Crystal record: LaPt2GePb (Pmm2)

LaPt2GePb was derived from LaPt2GeSi (Pmm2; itself made from LaPt2Si2 by substitution) by replacing Si by Pb.

VASP relaxed the cell in PBEsol, with PBE PAW potentials (Ge_d, La, Pt, Pb_d), a 500 eV cutoff, Gaussian smearing of 0.1 eV. A copy was also relaxed with the machine-learned potential PET-MAD-S 1.6.

Computing times, on virtual CPUs of a shared server
Method | k-points | One run
PBEsol (VASP) | 8×8×4 | 3.5 min on 8 CPUs
MS2 (VASP) | 8×8×4 | 5.2 min on 6 CPUs
PET-MAD-S 1.6 | n/a | under 1 s on 1 CPU
One run is the wall time to compute the 10-atom cell from scratch, at fixed geometry with those k-points, plus any analysis of its bands, orbitals and charges, which differs between methods.

A machine-learned potential finds that this structure, once disturbed, distorts and gains at least 17 meV per atom. The density of states is a broadened average over interpolated bands, and can be 20% or more from the value at the Fermi level itself.

The crystal is orthorhombic (Pmm2). Its primitive cell in fractional coordinates:
a, b, c = 4.444, 4.459, 10.814 Å; α, β, γ = 90°, 90°, 90°
Pb 0.5 0.5 0.5076
Pb 0.5 0 0.1274
Ge 0 0 0.5058
Ge 0 0.5 0.8702
La 0 0.5 0.2546
La 0.5 0 0.7589
Pt 0 0 0.9781
Pt 0.5 0.5 0.9788
Pt 0 0.5 0.6458
Pt 0.5 0 0.3728

Method | Formation energy (eV/atom) | Volume per atom (Å³) | Density of states at E_F (states/eV per atom)
PBEsol | −0.712 | 21.43 | 0.58
PET-MAD-S 1.6 | −0.789 | 21.81 | n/a

It has no band gap in PBEsol.

At 0 K, PET-MAD-S 1.6 finds it unstable, with imaginary vibration at the zone centre (down to 51i cm⁻¹).